Relaxed structures: Ni2CuIn2

The outermost plane of In on both faces of a (11-20) film of Ni2CuIn2 was replaced by Al, Ag or Sn. The film has 20 atoms in its cell. They relaxed, at the in-plane lattice that an earlier step gave it.

A (11-20) film of Ni2CuIn2, about 8 Å thick (on the ordered crystal's own axes), relaxed in PBEsol:
20
Lattice="5.0556 0 0 0 7.3094 0 0 0 19.3302" pbc="T T F"
In 0.244 3.673 6.182
Ni 0.547 6.194 6.559
In 3.073 6.184 6.567
Cu 1.79 1.154 6.685
Ni 4.389 1.164 6.73
Ni 0.592 2.474 8.353
Cu 1.771 4.816 8.472
Ni 4.344 4.839 8.465
In 3.101 2.427 8.751
In 0.37 7.278 8.793
In 0.37 3.623 10.537
In 3.101 6.082 10.579
Cu 1.771 1.161 10.858
Ni 4.344 1.184 10.865
Ni 0.592 6.128 10.977
Cu 1.79 4.808 12.645
Ni 4.389 4.819 12.6
Ni 0.547 2.54 12.772
In 3.073 2.529 12.763
In 0.244 0.018 13.148

A (11-20) film of Ni2CuIn2, about 8 Å thick (on the ordered crystal's own axes), relaxed in r2SCAN:
20
Lattice="5.0556 0 0 0 7.3094 0 0 0 19.3302" pbc="T T F"
In 0.247 3.673 6.146
Ni 0.545 6.194 6.542
In 3.071 6.175 6.519
Cu 1.793 1.157 6.662
Ni 4.394 1.166 6.707
Ni 0.591 2.478 8.334
Ni 4.344 4.84 8.447
Cu 1.775 4.819 8.457
In 3.101 2.423 8.744
In 0.362 7.278 8.792
In 0.362 3.623 10.538
In 3.101 6.078 10.586
Cu 1.775 1.164 10.873
Ni 4.344 1.185 10.883
Ni 0.591 6.133 10.996
Ni 4.394 4.82 12.623
Cu 1.793 4.811 12.669
Ni 0.545 2.539 12.788
In 3.071 2.52 12.811
In 0.247 0.018 13.184

A (11-20) film of Ni2CuIn2, about 8 Å thick (on the ordered crystal's own axes), with Al for the outermost In, relaxed in PBEsol:
20
Lattice="5.0556 0 0 0 7.3094 0 0 0 19.9672" pbc="T T F"
Al 0.241 3.721 6.838
Ni 0.553 6.108 6.881
In 3.084 6.189 6.882
Cu 1.78 1.164 7.01
Ni 4.388 1.223 7.047
Ni 0.597 2.454 8.705
Cu 1.771 4.805 8.787
Ni 4.346 4.836 8.789
In 3.101 2.434 9.071
In 0.361 7.269 9.086
In 0.361 3.614 10.882
In 3.101 6.089 10.897
Cu 1.771 1.15 11.18
Ni 4.346 1.182 11.178
Ni 0.597 6.109 11.263
Ni 4.388 4.877 12.92
Cu 1.78 4.819 12.957
Al 0.241 0.066 13.129
Ni 0.553 2.453 13.086
In 3.084 2.534 13.085

A (11-20) film of Ni2CuIn2, about 8 Å thick (on the ordered crystal's own axes), with Al for the outermost In, relaxed in r2SCAN:
20
Lattice="5.0556 0 0 0 7.3094 0 0 0 19.9672" pbc="T T F"
Al 0.233 3.722 6.823
In 3.085 6.178 6.833
Ni 0.553 6.101 6.862
Cu 1.782 1.165 6.987
Ni 4.394 1.233 7.022
Ni 0.598 2.457 8.69
Cu 1.775 4.808 8.773
Ni 4.347 4.838 8.774
In 3.103 2.431 9.063
In 0.353 7.268 9.081
In 0.353 3.613 10.887
In 3.103 6.086 10.904
Cu 1.775 1.153 11.195
Ni 4.347 1.184 11.193
Ni 0.598 6.111 11.277
Ni 4.394 4.888 12.946
Cu 1.782 4.82 12.98
Al 0.233 0.067 13.144
Ni 0.553 2.446 13.105
In 3.085 2.524 13.134

A (11-20) film of Ni2CuIn2, about 8 Å thick (on the ordered crystal's own axes), with Ag for the outermost In, relaxed in PBEsol:
20
Lattice="5.0556 0 0 0 7.3094 0 0 0 19.9672" pbc="T T F"
Ag 0.083 3.743 6.535
In 3.116 6.115 6.819
Ni 0.588 6.292 6.922
Cu 1.836 1.141 7.022
Ni 4.391 1.115 7.076
Ni 0.596 2.491 8.619
Cu 1.756 4.766 8.668
Ni 4.338 4.839 8.754
In 3.108 2.39 9.111
In 0.409 0 9.162
In 0.409 3.655 10.805
In 3.108 6.045 10.856
Ni 4.338 1.185 11.214
Cu 1.756 1.112 11.299
Ni 0.596 6.146 11.348
Cu 1.836 4.795 12.946
Ni 4.391 4.77 12.892
Ni 0.588 2.637 13.045
In 3.116 2.46 13.148
Ag 0.083 0.089 13.432

A (11-20) film of Ni2CuIn2, about 8 Å thick (on the ordered crystal's own axes), with Ag for the outermost In, relaxed in r2SCAN:
20
Lattice="5.0556 0 0 0 7.3094 0 0 0 19.9672" pbc="T T F"
Ag 0.118 3.742 6.476
In 3.11 6.104 6.769
Ni 0.583 6.305 6.908
Cu 1.839 1.145 7.001
Ni 4.388 1.113 7.058
Ni 0.592 2.499 8.594
Cu 1.758 4.769 8.652
Ni 4.333 4.831 8.721
In 3.104 2.384 9.113
In 0.396 0.001 9.166
In 0.396 3.656 10.801
In 3.104 6.039 10.854
Ni 4.333 1.176 11.247
Cu 1.758 1.115 11.315
Ni 0.592 6.153 11.374
Ni 4.388 4.767 12.91
Cu 1.839 4.8 12.966
Ni 0.583 2.65 13.059
In 3.11 2.449 13.198
Ag 0.118 0.087 13.492

A (11-20) film of Ni2CuIn2, about 8 Å thick (on the ordered crystal's own axes), with Sn for the outermost In, relaxed in PBEsol:
20
Lattice="5.0556 0 0 0 7.3094 0 0 0 19.9672" pbc="T T F"
Sn 0.207 3.66 6.553
Ni 0.556 6.145 6.869
In 3.079 6.202 6.907
Cu 1.788 1.166 7.002
Ni 4.385 1.196 7.032
Ni 0.601 2.486 8.704
Cu 1.78 4.81 8.808
Ni 4.35 4.828 8.804
In 3.105 2.426 9.085
In 0.37 7.283 9.078
In 0.37 3.628 10.889
In 3.105 6.081 10.882
Cu 1.78 1.155 11.159
Ni 4.35 1.174 11.164
Ni 0.601 6.141 11.263
Ni 4.385 4.85 12.935
Cu 1.788 4.821 12.965
Ni 0.556 2.49 13.099
In 3.079 2.548 13.06
Sn 0.207 0.006 13.414

A (11-20) film of Ni2CuIn2, about 8 Å thick (on the ordered crystal's own axes), with Sn for the outermost In, relaxed in r2SCAN:
20
Lattice="5.0556 0 0 0 7.3094 0 0 0 19.9672" pbc="T T F"
Sn 0.209 3.661 6.519
Ni 0.555 6.145 6.854
In 3.078 6.196 6.865
Cu 1.791 1.168 6.98
Ni 4.388 1.198 7.01
Ni 0.601 2.492 8.683
Cu 1.783 4.812 8.795
Ni 4.35 4.827 8.783
In 3.106 2.42 9.082
In 0.361 7.283 9.078
In 0.361 3.628 10.889
In 3.106 6.075 10.885
Cu 1.783 1.157 11.172
Ni 4.35 1.172 11.184
Ni 0.601 6.146 11.284
Cu 1.791 4.823 12.987
Ni 4.388 4.852 12.957
Ni 0.555 2.49 13.113
In 3.078 2.541 13.102
Sn 0.209 0.007 13.449
